Relaxed structures: Mo3S4Se2

Sheets with different numbers of (001) layers were taken from layered Mo3S4Se2, stacked as in the bulk. Indices refer to the conventional cell of the ordered crystal (Cm). On the hexagonal axes of the simpler crystal in which S and Se aren't told apart, (001) is of the type {0001}. Each sheet stands free in vacuum, and its atoms and in-plane lattice relaxed.

Mo3S4Se2 (Cm), relaxed in PBE+D3(BJ) (VASP):
{"group": "Cm", "cell": {"a": 16.582, "b": 3.195, "c": 6.415, "beta": 105.8}, "sites": [["Mo", "2a", 0.0013, 0, 0.998], ["Mo", "2a", 0.1653, 0.5, 0.0011], ["Mo", "2a", 0.3332, 0, 0.9986], ["S", "2a", 0.0855, 0, 0.7472], ["S", "2a", 0.1369, 0, 0.2532], ["S", "2a", 0.25, 0.5, 0.7524], ["S", "2a", 0.4715, 0, 0.2457], ["Se", "2a", 0.3066, 0.5, 0.2771], ["Se", "2a", 0.4157, 0, 0.7207]]}

Mo3S4Se2 (Cm), relaxed in LDA (CP2K):
{"group": "Cm", "cell": {"a": 16.5, "b": 3.178, "c": 6.39, "beta": 105.74}, "sites": [["Mo", "2a", 0.0013, 0, 0.9978], ["Mo", "2a", 0.1653, 0.5, 0.0013], ["Mo", "2a", 0.3332, 0, 0.9987], ["S", "2a", 0.0857, 0, 0.7479], ["S", "2a", 0.1367, 0, 0.2525], ["S", "2a", 0.2503, 0.5, 0.7535], ["S", "2a", 0.4714, 0, 0.2446], ["Se", "2a", 0.3064, 0.5, 0.2761], ["Se", "2a", 0.4159, 0, 0.7216]]}

A sheet of Mo3S4Se2 (Cm), 1 layer, relaxed in PBE+D3(BJ) (VASP):
9
Lattice="8.4383 -0.0014 0 -0.6045 3.1376 0 0 0 16.4347" pbc="T T F"
Se 0.61 1.745 6.472
S 3.638 0.701 6.705
S 5.996 2.782 6.669
Mo 5.442 1.048 8.244
Mo 2.411 2.092 8.225
Mo 7.815 3.132 8.192
S 0.578 1.738 9.729
S 6.052 2.793 9.784
Se 3.613 0.696 9.961

A sheet of Mo3S4Se2 (Cm), 1 layer, relaxed in LDA (CP2K):
9
Lattice="8.377 -0.0011 0 -0.6 3.1142 0 0 0 16.4347" pbc="T T F"
Se 0.606 1.732 6.487
S 3.611 0.696 6.715
S 5.953 2.762 6.678
Mo 5.402 1.041 8.243
Mo 2.394 2.076 8.225
Mo 7.758 3.11 8.192
S 0.574 1.725 9.719
S 6.009 2.772 9.774
Se 3.587 0.691 9.947

A sheet of Mo3S4Se2 (Cm), 2 layers, relaxed in PBE+D3(BJ) (VASP):
18
Lattice="8.4399 -0.0007 0 -0.6043 3.1369 0 0 0 22.6068" pbc="T T F"
Se 0.612 1.745 6.454
S 6.01 2.784 6.644
S 3.645 0.702 6.68
Mo 5.454 1.051 8.215
Mo 2.416 2.092 8.2
Mo 7.822 3.134 8.176
S 0.583 1.739 9.712
S 6.055 2.793 9.763
Se 3.629 0.699 9.923
Se 2.299 2.07 12.687
S 5.348 1.03 12.893
S 7.708 3.112 12.86
Mo 1.681 0.324 14.399
Mo 7.149 1.377 14.432
Mo 4.117 2.42 14.413
S 2.288 2.067 15.931
S 7.75 3.12 15.98
Se 5.319 1.025 16.148

A sheet of Mo3S4Se2 (Cm), 2 layers, relaxed in LDA (CP2K):
18
Lattice="8.3888 -0.0003 0 -0.6005 3.1172 0 0 0 22.6068" pbc="T T F"
Se 0.609 1.734 6.499
S 3.622 0.698 6.721
S 5.975 2.767 6.684
Mo 5.422 1.045 8.245
Mo 2.4 2.079 8.23
Mo 7.775 3.114 8.206
S 0.579 1.728 9.731
S 6.02 2.776 9.784
Se 3.607 0.695 9.938
Se 2.285 2.057 12.672
S 7.662 3.093 12.84
S 5.315 1.024 12.873
Mo 1.67 0.322 14.37
Mo 7.106 1.369 14.401
Mo 4.093 2.405 14.383
S 2.275 2.055 15.89
S 7.702 3.1 15.94
Se 5.287 1.018 16.103
